Relaxed structures: Ta5As2P3

In Ta5As2P3, every Ta atom was replaced by Nb or Mo. Each began in the structure of Ta5As2P3, and the atoms and the lattice relaxed within its symmetry.

Ta5As2P3 (P-6m2), relaxed in LDA (VASP):
{"group": "P-6m2", "cell": {"a": 3.303, "c": 16.817}, "sites": [["As", "2g", 0, 0, 0.2988], ["P", "1b", 0, 0, 0.5], ["P", "2g", 0, 0, 0.0977], ["Ta", "1e", "2/3", "1/3", 0], ["Ta", "2i", "2/3", "1/3", 0.1942], ["Ta", "2i", "2/3", "1/3", 0.4034]]}

Ta5As2P3 (P-6m2), relaxed in N12 (VASP):
{"group": "P-6m2", "cell": {"a": 3.278, "c": 16.807}, "sites": [["As", "2g", 0, 0, 0.2988], ["P", "1b", 0, 0, 0.5], ["P", "2g", 0, 0, 0.0976], ["Ta", "1e", "2/3", "1/3", 0], ["Ta", "2i", "2/3", "1/3", 0.1943], ["Ta", "2i", "2/3", "1/3", 0.4033]]}

Ta5As2P3 (P-6m2), relaxed in r2SCAN+SOC (our DFT code):
{"group": "P-6m2", "cell": {"a": 3.349, "c": 16.868}, "sites": [["As", "2g", 0, 0, 0.2988], ["P", "1b", 0, 0, 0.5], ["P", "2g", 0, 0, 0.0978], ["Ta", "1e", "2/3", "1/3", 0], ["Ta", "2i", "2/3", "1/3", 0.1942], ["Ta", "2i", "2/3", "1/3", 0.4034]]}

Nb5As2P3 (P-6m2), relaxed in PBEsol (our DFT code) (doubtful: two programs disagree under PBEsol):
{"group": "P-6m2", "cell": {"a": 3.324, "c": 16.911}, "sites": [["As", "2g", 0, 0, 0.2988], ["Nb", "1e", "2/3", "1/3", 0], ["Nb", "2i", "2/3", "1/3", 0.1943], ["Nb", "2i", "2/3", "1/3", 0.4032], ["P", "1b", 0, 0, 0.5], ["P", "2g", 0, 0, 0.0977]]}

Nb5As2P3 (P-6m2), relaxed in LDA (VASP):
{"group": "P-6m2", "cell": {"a": 3.319, "c": 16.891}, "sites": [["As", "2g", 0, 0, 0.2988], ["Nb", "1e", "2/3", "1/3", 0], ["Nb", "2i", "2/3", "1/3", 0.1944], ["Nb", "2i", "2/3", "1/3", 0.4032], ["P", "1b", 0, 0, 0.5], ["P", "2g", 0, 0, 0.0977]]}

Nb5As2P3 (P-6m2), relaxed in N12 (VASP):
{"group": "P-6m2", "cell": {"a": 3.285, "c": 16.848}, "sites": [["As", "2g", 0, 0, 0.2988], ["Nb", "1e", "2/3", "1/3", 0], ["Nb", "2i", "2/3", "1/3", 0.1943], ["Nb", "2i", "2/3", "1/3", 0.4032], ["P", "1b", 0, 0, 0.5], ["P", "2g", 0, 0, 0.0976]]}

Nb5As2P3 (P-6m2), relaxed in r2SCAN+SOC (our DFT code):
{"group": "P-6m2", "cell": {"a": 3.369, "c": 16.922}, "sites": [["As", "2g", 0, 0, 0.2988], ["Nb", "1e", "2/3", "1/3", 0], ["Nb", "2i", "2/3", "1/3", 0.1944], ["Nb", "2i", "2/3", "1/3", 0.4032], ["P", "1b", 0, 0, 0.5], ["P", "2g", 0, 0, 0.0978]]}

Nb5As2P3 (P-6m2), relaxed in HSE06 (our DFT code):
{"group": "P-6m2", "cell": {"a": 3.341, "c": 16.863}, "sites": [["As", "2g", 0, 0, 0.2988], ["Nb", "1e", "2/3", "1/3", 0], ["Nb", "2i", "2/3", "1/3", 0.1944], ["Nb", "2i", "2/3", "1/3", 0.4031], ["P", "1b", 0, 0, 0.5], ["P", "2g", 0, 0, 0.0978]]}

Mo5As2P3 (P-6m2), relaxed in PBEsol (our DFT code):
{"group": "P-6m2", "cell": {"a": 3.24, "c": 16.241}, "sites": [["As", "2g", 0, 0, 0.2985], ["Mo", "1e", "2/3", "1/3", 0], ["Mo", "2i", "2/3", "1/3", 0.1933], ["Mo", "2i", "2/3", "1/3", 0.404], ["P", "1b", 0, 0, 0.5], ["P", "2g", 0, 0, 0.0971]]}

Mo5As2P3 (P-6m2), relaxed in LDA (VASP):
{"group": "P-6m2", "cell": {"a": 3.228, "c": 16.178}, "sites": [["As", "2g", 0, 0, 0.2985], ["Mo", "1e", "2/3", "1/3", 0], ["Mo", "2i", "2/3", "1/3", 0.1933], ["Mo", "2i", "2/3", "1/3", 0.404], ["P", "1b", 0, 0, 0.5], ["P", "2g", 0, 0, 0.0972]]}

Mo5As2P3 (P-6m2), relaxed in N12 (VASP):
{"group": "P-6m2", "cell": {"a": 3.209, "c": 16.207}, "sites": [["As", "2g", 0, 0, 0.2984], ["Mo", "1e", "2/3", "1/3", 0], ["Mo", "2i", "2/3", "1/3", 0.1935], ["Mo", "2i", "2/3", "1/3", 0.4038], ["P", "1b", 0, 0, 0.5], ["P", "2g", 0, 0, 0.0971]]}

Mo5As2P3 (P-6m2), relaxed in r2SCAN+SOC (our DFT code):
{"group": "P-6m2", "cell": {"a": 3.272, "c": 16.26}, "sites": [["As", "2g", 0, 0, 0.2985], ["Mo", "1e", "2/3", "1/3", 0], ["Mo", "2i", "2/3", "1/3", 0.1935], ["Mo", "2i", "2/3", "1/3", 0.4039], ["P", "1b", 0, 0, 0.5], ["P", "2g", 0, 0, 0.0972]]}

Mo5As2P3 (P-6m2), relaxed in HSE06 (our DFT code):
{"group": "P-6m2", "cell": {"a": 3.241, "c": 16.184}, "sites": [["As", "2g", 0, 0, 0.2986], ["Mo", "1e", "2/3", "1/3", 0], ["Mo", "2i", "2/3", "1/3", 0.1939], ["Mo", "2i", "2/3", "1/3", 0.4035], ["P", "1b", 0, 0, 0.5], ["P", "2g", 0, 0, 0.0972]]}

Mo5As2P3 (P-6m2), held on the lattice of Ta5As2P3, relaxed in r2SCAN (our DFT code):
{"group": "P-6m2", "cell": {"a": 3.351, "c": 16.86}, "sites": [["As", "2g", 0, 0, 0.2984], ["Mo", "1e", "2/3", "1/3", 0], ["Mo", "2i", "2/3", "1/3", 0.1929], ["Mo", "2i", "2/3", "1/3", 0.4044], ["P", "1b", 0, 0, 0.5], ["P", "2g", 0, 0, 0.0971]]}

Mo5As2P3 (P-6m2), held on the lattice of Ta5As2P3, relaxed in PBEsol (our DFT code):
{"group": "P-6m2", "cell": {"a": 3.315, "c": 16.878}, "sites": [["As", "2g", 0, 0, 0.2984], ["Mo", "1e", "2/3", "1/3", 0], ["Mo", "2i", "2/3", "1/3", 0.1926], ["Mo", "2i", "2/3", "1/3", 0.4046], ["P", "1b", 0, 0, 0.5], ["P", "2g", 0, 0, 0.0969]]}

Mo5As2P3 (P-6m2), held on the lattice of Ta5As2P3, relaxed in LDA (VASP):
{"group": "P-6m2", "cell": {"a": 3.303, "c": 16.815}, "sites": [["As", "2g", 0, 0, 0.2984], ["Mo", "1e", "2/3", "1/3", 0], ["Mo", "2i", "2/3", "1/3", 0.1927], ["Mo", "2i", "2/3", "1/3", 0.4045], ["P", "1b", 0, 0, 0.5], ["P", "2g", 0, 0, 0.097]]}

Mo5As2P3 (P-6m2), held on the lattice of Ta5As2P3, relaxed in N12 (VASP):
{"group": "P-6m2", "cell": {"a": 3.278, "c": 16.807}, "sites": [["As", "2g", 0, 0, 0.2983], ["Mo", "1e", "2/3", "1/3", 0], ["Mo", "2i", "2/3", "1/3", 0.1926], ["Mo", "2i", "2/3", "1/3", 0.4044], ["P", "1b", 0, 0, 0.5], ["P", "2g", 0, 0, 0.0968]]}

Mo5As2P3 (P-6m2), held on the lattice of Ta5As2P3, relaxed in r2SCAN+SOC (our DFT code):
{"group": "P-6m2", "cell": {"a": 3.349, "c": 16.868}, "sites": [["As", "2g", 0, 0, 0.2984], ["Mo", "1e", "2/3", "1/3", 0], ["Mo", "2i", "2/3", "1/3", 0.1928], ["Mo", "2i", "2/3", "1/3", 0.4044], ["P", "1b", 0, 0, 0.5], ["P", "2g", 0, 0, 0.0971]]}

Mo5As2P3 (P-6m2), held on the lattice of Ta5As2P3, relaxed in HSE06 (our DFT code):
{"group": "P-6m2", "cell": {"a": 3.336, "c": 16.846}, "sites": [["As", "2g", 0, 0, 0.2984], ["Mo", "1e", "2/3", "1/3", 0], ["Mo", "2i", "2/3", "1/3", 0.1931], ["Mo", "2i", "2/3", "1/3", 0.4042], ["P", "1b", 0, 0, 0.5], ["P", "2g", 0, 0, 0.097]]}
